Relaxed structures: GeSnO4

In GeSnO4, one Ge atom in 4 was replaced by V, Sb or Bi. All runs used one cell of 24 atoms, in which the atoms and the lattice relaxed.

GeSnO4 (Cmmm), relaxed in r2SCAN+D3(BJ)-ATM:
{"group": "Cmmm", "cell": {"a": 6.416, "b": 6.531, "c": 3.04}, "sites": [["Ge", "2a", 0, 0, 0], ["O", "4g", 0.2086, 0.5, 0], ["O", "4j", 0, 0.1835, 0.5], ["Sn", "2c", 0, 0.5, 0.5]]}

V substituting for Ge in GeSnO4 (Cmmm), 1 in 4, spin-polarized, relaxed in r2SCAN:
{"group": "Immm", "cell": {"a": 6.446, "b": 6.533, "c": 12.235}, "sites": [["Ge", "2c", 0, 0, 0.5], ["Ge", "4i", 0, 0, 0.2509], ["O", "4e", 0.2075, 0.5, 0.5], ["O", "4f", 0.2076, 0.5, 0], ["O", "8l", 0, 0.1835, 0.3761], ["O", "8l", 0, 0.1835, 0.1283], ["O", "8m", 0.2085, 0.5, 0.2501], ["Sn", "4j", 0, 0.5, 0.1253], ["Sn", "4j", 0, 0.5, 0.3744], ["V", "2a", 0, 0, 0]]}

V substituting for Ge in GeSnO4 (Cmmm), 1 in 4, spin-polarized, relaxed in PBE:
{"group": "Immm", "cell": {"a": 6.542, "b": 6.626, "c": 12.377}, "sites": [["Ge", "2c", 0, 0, 0.5], ["Ge", "4i", 0, 0, 0.2507], ["O", "4e", 0.2075, 0.5, 0.5], ["O", "4f", 0.2066, 0.5, 0], ["O", "8l", 0, 0.1821, 0.1269], ["O", "8l", 0, 0.183, 0.376], ["O", "8m", 0.2072, 0.5, 0.2502], ["Sn", "4j", 0, 0.5, 0.1252], ["Sn", "4j", 0, 0.5, 0.3747], ["V", "2a", 0, 0, 0]]}

V substituting for Ge in GeSnO4 (Cmmm), 1 in 4, spin-polarized, relaxed in r2SCAN+D3(BJ)-ATM:
{"group": "Immm", "cell": {"a": 6.435, "b": 6.52, "c": 12.222}, "sites": [["Ge", "2c", 0, 0, 0.5], ["Ge", "4i", 0, 0, 0.2509], ["O", "4e", 0.2076, 0.5, 0.5], ["O", "4f", 0.2078, 0.5, 0], ["O", "8l", 0, 0.1836, 0.3761], ["O", "8l", 0, 0.1836, 0.1284], ["O", "8m", 0.2086, 0.5, 0.2501], ["Sn", "4j", 0, 0.5, 0.1253], ["Sn", "4j", 0, 0.5, 0.3744], ["V", "2a", 0, 0, 0]]}

Sb substituting for Ge in GeSnO4 (Cmmm), 1 in 4, relaxed in r2SCAN:
{"group": "Immm", "cell": {"a": 6.548, "b": 6.624, "c": 12.411}, "sites": [["Ge", "2c", 0, 0, 0.5], ["Ge", "4i", 0, 0, 0.2568], ["O", "4e", 0.1966, 0.5, 0.5], ["O", "4f", 0.2055, 0.5, 0], ["O", "8l", 0, 0.1831, 0.3772], ["O", "8l", 0, 0.1868, 0.1334], ["O", "8m", 0.2089, 0.5, 0.2492], ["Sb", "2a", 0, 0, 0], ["Sn", "4j", 0, 0.5, 0.1258], ["Sn", "4j", 0, 0.5, 0.3718]]}

Sb substituting for Ge in GeSnO4 (Cmmm), 1 in 4, relaxed in r2SCAN+D3(BJ)-ATM:
{"group": "Immm", "cell": {"a": 6.536, "b": 6.61, "c": 12.397}, "sites": [["Ge", "2c", 0, 0, 0.5], ["Ge", "4i", 0, 0, 0.2568], ["O", "4e", 0.1966, 0.5, 0.5], ["O", "4f", 0.2056, 0.5, 0], ["O", "8l", 0, 0.1833, 0.3773], ["O", "8l", 0, 0.187, 0.1335], ["O", "8m", 0.209, 0.5, 0.2492], ["Sb", "2a", 0, 0, 0], ["Sn", "4j", 0, 0.5, 0.1258], ["Sn", "4j", 0, 0.5, 0.3718]]}

Bi substituting for Ge in GeSnO4 (Cmmm), 1 in 4, relaxed in r2SCAN:
{"group": "Immm", "cell": {"a": 6.615, "b": 6.63, "c": 12.475}, "sites": [["Bi", "2a", 0, 0, 0], ["Ge", "2c", 0, 0, 0.5], ["Ge", "4i", 0, 0, 0.2584], ["O", "4e", 0.184, 0.5, 0.5], ["O", "4f", 0.2018, 0.5, 0], ["O", "8l", 0, 0.1815, 0.3786], ["O", "8l", 0, 0.1923, 0.1444], ["O", "8m", 0.2085, 0.5, 0.2495], ["Sn", "4j", 0, 0.5, 0.1274], ["Sn", "4j", 0, 0.5, 0.3704]]}

Bi substituting for Ge in GeSnO4 (Cmmm), 1 in 4, relaxed in r2SCAN+D3(BJ)-ATM:
{"group": "Immm", "cell": {"a": 6.6, "b": 6.615, "c": 12.462}, "sites": [["Bi", "2a", 0, 0, 0], ["Ge", "2c", 0, 0, 0.5], ["Ge", "4i", 0, 0, 0.2584], ["O", "4e", 0.184, 0.5, 0.5], ["O", "4f", 0.202, 0.5, 0], ["O", "8l", 0, 0.1817, 0.3786], ["O", "8l", 0, 0.1924, 0.1444], ["O", "8m", 0.2087, 0.5, 0.2494], ["Sn", "4j", 0, 0.5, 0.1274], ["Sn", "4j", 0, 0.5, 0.3704]]}
